Eu2Os3Al10 (P4/mbm)

The starting structure is that of Tm2Os3Ga10 (P4/mbm), with Tm replaced by Eu, and Ga replaced by Al.

VASP relaxed the atoms and the lattice in PBE+U, with PBE PAW potentials (Al, Eu, Os), a 520 eV cutoff, Gaussian smearing of 0.1 eV, U = 6 eV on Eu f and 3×3×4 k-points along the computed cell's own vectors. The spins are collinear and spin–orbit coupling is left out, so no moment has an orbital part. An atom's moment is the part within a sphere round it, so the atoms' moments needn't add up to the cell's. In a test, a search of spin orders like the one below ended with antiparallel spins for three in four known antiferromagnets, and with parallel ones for seven in eight ferromagnets.

Computing times, on virtual CPUs of a shared server
Method | k-points | Work | Runs | Total CPU time
PBE+U (VASP) | 3×3×4 | 1 cell of 30 atoms, relaxed | 7 | 32 h
A total includes any relaxation, mostly from another method's geometry, and further runs for band edges, spin states, other properties or references, whose cells and meshes can differ.

The PBE+U formation energy is against the pure elements, each relaxed by the same method, and has no fitted corrections. In a test on known compounds, such values lay typically 0.05 eV per atom from measured enthalpies, and over 0.18 in one case of ten. It doesn't show whether the crystal is stable against other compounds.

The crystal is tetragonal (P4/mbm). Its 30-atom cell in POSCAR format:
Eu2Os3Al10
1.0
8.937 0 0
0 8.937 0
0 0 6.6612
Al Eu Os
20 4 6
Direct
0.5 0 0.3056
0.5 0 0.6944
0.2956 0.5608 0.7037
0 0.5 0.3056
0 0.5 0.6944
0.0608 0.7956 0.7037
0.2044 0.0608 0.2963
0.0608 0.7956 0.2963
0.7044 0.4392 0.7037
0.2044 0.0608 0.7037
0.9392 0.2044 0.7037
0.7044 0.4392 0.2963
0.5608 0.7044 0.2963
0.9392 0.2044 0.2963
0.5608 0.7044 0.7037
0.7956 0.9392 0.2963
0.4392 0.2956 0.7037
0.7956 0.9392 0.7037
0.4392 0.2956 0.2963
0.2956 0.5608 0.2963
0.1812 0.3188 0
0.6812 0.1812 0
0.8188 0.6812 0
0.3188 0.8188 0
0.1804 0.3196 0.5
0.3196 0.8196 0.5
0.8196 0.6804 0.5
0 0 0
0.6804 0.1804 0.5
0.5 0.5 0

Spin moments in μB, in the same order of atoms:
PBE+U: 0.00 0.00 0.00 0.00 0.00 0.00 0.00 0.00 0.00 0.00 0.00 0.00 0.00 0.00 0.00 0.00 0.00 0.00 0.00 0.00 6.66 −6.66 6.66 −6.66 −0.02 0.02 −0.02 0.00 0.02 0.00

Property | Method and value
Net spin moment of the 30-atom cell | PBE+U gives 0.00 μB
Formation energy | PBE+U gives −0.363 eV/atom
Volume | PBE+U gives 17.73 Å³ per atom

In PBE+U the state given has antiparallel spins that cancel, and no gap or one of under 0.1 eV. Its spins started with sizes of 7 μB on Eu. The crystal was first relaxed from a start with parallel spins, and two other patterns of signs were then tried at that geometry. The lower lay 8 meV per atom of Eu below the first state, so it was relaxed in its turn and is the one given. The first had parallel spins, with a net moment of 27.55 μB for this cell. So small a difference leaves the true order open. The relaxation kept the symmetry of the atoms and their starting spins. Any distortions of under 0.02 Å were then averaged out.